Relaxed structures: NpRh2Ge2

A uniaxial stress strained NpRh2Ge2 along [001]. Positive strain is tensile. Indices refer to the conventional cell of the ordered crystal (I4/mmm). The atoms and the rest of the lattice relaxed, so that the only stress is the imposed one.

NpRh2Ge2 (I4/mmm), spin-polarized, relaxed in PBEsol (our DFT code):
{"group": "I4/mmm", "cell": {"a": 4.048, "c": 10.426}, "sites": [["Ge", "4e", 0, 0, 0.3798], ["Np", "2a", 0, 0, 0], ["Rh", "4d", 0, 0.5, 0.25]]}

NpRh2Ge2 (I4/mmm), spin-polarized, relaxed in BEEF-vdW (VASP) (doubtful: the cells may be in different spin or electronic states, so their differences needn't come from the stated change):
{"group": "I4/mmm", "cell": {"a": 4.148, "c": 10.592}, "sites": [["Ge", "4e", 0, 0, 0.378], ["Np", "2a", 0, 0, 0], ["Rh", "4d", 0, 0.5, 0.25]]}

NpRh2Ge2 (I4/mmm), spin-polarized, relaxed in LDA (our DFT code):
{"group": "I4/mmm", "cell": {"a": 4.013, "c": 10.329}, "sites": [["Ge", "4e", 0, 0, 0.3805], ["Np", "2a", 0, 0, 0], ["Rh", "4d", 0, 0.5, 0.25]]}

NpRh2Ge2 (I4/mmm), +1.5% uniaxial strain along [001], spin-polarized, relaxed in PBEsol (our DFT code):
{"group": "I4/mmm", "cell": {"a": 4.03, "c": 10.582}, "sites": [["Ge", "4e", 0, 0, 0.3797], ["Np", "2a", 0, 0, 0], ["Rh", "4d", 0, 0.5, 0.25]]}

NpRh2Ge2 (I4/mmm), +1.5% uniaxial strain along [001], spin-polarized, relaxed in LDA (our DFT code):
{"group": "I4/mmm", "cell": {"a": 3.994, "c": 10.485}, "sites": [["Ge", "4e", 0, 0, 0.3805], ["Np", "2a", 0, 0, 0], ["Rh", "4d", 0, 0.5, 0.25]]}

NpRh2Ge2 (I4/mmm), +1.5% uniaxial strain along [001], spin-polarized, relaxed in r2SCAN (VASP):
{"group": "I4/mmm", "cell": {"a": 4.099, "c": 10.733}, "sites": [["Ge", "4e", 0, 0, 0.3752], ["Np", "2a", 0, 0, 0], ["Rh", "4d", 0, 0.5, 0.25]]}

NpRh2Ge2 (I4/mmm), +3% uniaxial strain along [001], spin-polarized, relaxed in PBEsol (our DFT code):
{"group": "I4/mmm", "cell": {"a": 4.014, "c": 10.739}, "sites": [["Ge", "4e", 0, 0, 0.3794], ["Np", "2a", 0, 0, 0], ["Rh", "4d", 0, 0.5, 0.25]]}

NpRh2Ge2 (I4/mmm), +3% uniaxial strain along [001], spin-polarized, relaxed in LDA (our DFT code):
{"group": "I4/mmm", "cell": {"a": 3.977, "c": 10.639}, "sites": [["Ge", "4e", 0, 0, 0.3802], ["Np", "2a", 0, 0, 0], ["Rh", "4d", 0, 0.5, 0.25]]}

NpRh2Ge2 (I4/mmm), +3% uniaxial strain along [001], spin-polarized, relaxed in r2SCAN (VASP):
{"group": "I4/mmm", "cell": {"a": 4.084, "c": 10.892}, "sites": [["Ge", "4e", 0, 0, 0.3743], ["Np", "2a", 0, 0, 0], ["Rh", "4d", 0, 0.5, 0.25]]}

NpRh2Ge2 (I4/mmm), +4.5% uniaxial strain along [001], spin-polarized, relaxed in PBEsol (our DFT code):
{"group": "I4/mmm", "cell": {"a": 3.998, "c": 10.895}, "sites": [["Ge", "4e", 0, 0, 0.3789], ["Np", "2a", 0, 0, 0], ["Rh", "4d", 0, 0.5, 0.25]]}

NpRh2Ge2 (I4/mmm), +4.5% uniaxial strain along [001], spin-polarized, relaxed in BEEF-vdW (VASP) (doubtful: the cells may be in different spin or electronic states, so their differences needn't come from the stated change):
{"group": "I4/mmm", "cell": {"a": 4.098, "c": 11.118}, "sites": [["Ge", "4e", 0, 0, 0.3759], ["Np", "2a", 0, 0, 0], ["Rh", "4d", 0, 0.5, 0.25]]}

NpRh2Ge2 (I4/mmm), +4.5% uniaxial strain along [001], spin-polarized, relaxed in LDA (our DFT code):
{"group": "I4/mmm", "cell": {"a": 3.961, "c": 10.794}, "sites": [["Ge", "4e", 0, 0, 0.3798], ["Np", "2a", 0, 0, 0], ["Rh", "4d", 0, 0.5, 0.25]]}

NpRh2Ge2 (I4/mmm), +4.5% uniaxial strain along [001], spin-polarized, relaxed in r2SCAN (VASP):
{"group": "I4/mmm", "cell": {"a": 4.069, "c": 11.05}, "sites": [["Ge", "4e", 0, 0, 0.3734], ["Np", "2a", 0, 0, 0], ["Rh", "4d", 0, 0.5, 0.25]]}

NpRh2Ge2 (I4/mmm), +4.5% uniaxial strain along [001], other dimensions held, spin-polarized, relaxed in PBEsol (our DFT code):
{"group": "I4/mmm", "cell": {"a": 4.048, "c": 10.895}, "sites": [["Ge", "4e", 0, 0, 0.3775], ["Np", "2a", 0, 0, 0], ["Rh", "4d", 0, 0.5, 0.25]]}

NpRh2Ge2 (I4/mmm), +4.5% uniaxial strain along [001], other dimensions held, spin-polarized, relaxed in LDA (our DFT code):
{"group": "I4/mmm", "cell": {"a": 4.013, "c": 10.794}, "sites": [["Ge", "4e", 0, 0, 0.3784], ["Np", "2a", 0, 0, 0], ["Rh", "4d", 0, 0.5, 0.25]]}

NpRh2Ge2 (I4/mmm), +4.5% uniaxial strain along [001], other dimensions held, spin-polarized, relaxed in r2SCAN (VASP):
{"group": "I4/mmm", "cell": {"a": 4.116, "c": 11.05}, "sites": [["Ge", "4e", 0, 0, 0.3722], ["Np", "2a", 0, 0, 0], ["Rh", "4d", 0, 0.5, 0.25]]}
